Crystal record: V5MoRu2C2N2 (C2)

This crystal was modelled from Mo3RuCN (Imm2; itself made from Mo2N by substitution) by replacing 83.3% of the Mo by V in an ordered pattern.

How was it computed?
We optimised the atoms and lattice with plane-wave r2SCAN in VASP, keeping the symmetry. For comparison we relaxed it with the machine-learned potential SevenNet-l3i5.

Computing times, on virtual CPUs of a shared Intel Xeon server
Method | k-points | One run
r2SCAN (VASP) | 7×7×6 | 4.2 min on 6 CPUs
MVS (VASP) | 7×7×6 | 3.3 min on 6 CPUs
SevenNet-l3i5 | n/a | 1.4 s on 1 CPU
One run is the wall time to compute the 12-atom cell from scratch, at fixed geometry with those k-points, plus any analysis of its bands, orbitals and charges, which differs between methods.

The formation energy's elemental references include diamond-cubic C. The density of states is a broadened average over interpolated bands, and can be 20% or more from the value at the Fermi level itself.

Where are the atoms?
data_V5MoRu2C2N2
_symmetry_space_group_name_H-M 'C2'
_symmetry_Int_Tables_number 5
_cell_length_a 5.797
_cell_length_b 7.758
_cell_length_c 5.798
_cell_angle_alpha 90
_cell_angle_beta 90.27
_cell_angle_gamma 90
loop_
_atom_site_label
_atom_site_fract_x
_atom_site_fract_y
_atom_site_fract_z
C1 0.2432 0.7443 0.2445
N1 0 0.0015 0
N2 0 0.5048 0.5
V1 0.2482 0.0006 0.2517
Mo1 0 0.235 0.5
V2 0 0.7444 0
V3 0.2499 0.4866 0.2482
Ru1 0 0.778 0.5
Ru2 0 0.2732 0

What does the calculation predict?
Method | Formation energy (eV/atom) | Volume per atom (Å³) | Density of states within 0.4 eV of E_F (states/eV per atom)
r2SCAN | −0.475 | 10.86 | 0.63
SevenNet-l3i5 | −0.403 | 11.21 | n/a

It has no band gap in r2SCAN, and the states at the Fermi level are mainly V d and Ru d.

What is known of its stability?
At 0 K, SevenNet-l3i5 finds a vibration that is very soft or unstable. Its r2SCAN energy of mixing from Mo3RuCN and V3RuCN in the Imm2 structure is −6 meV/atom.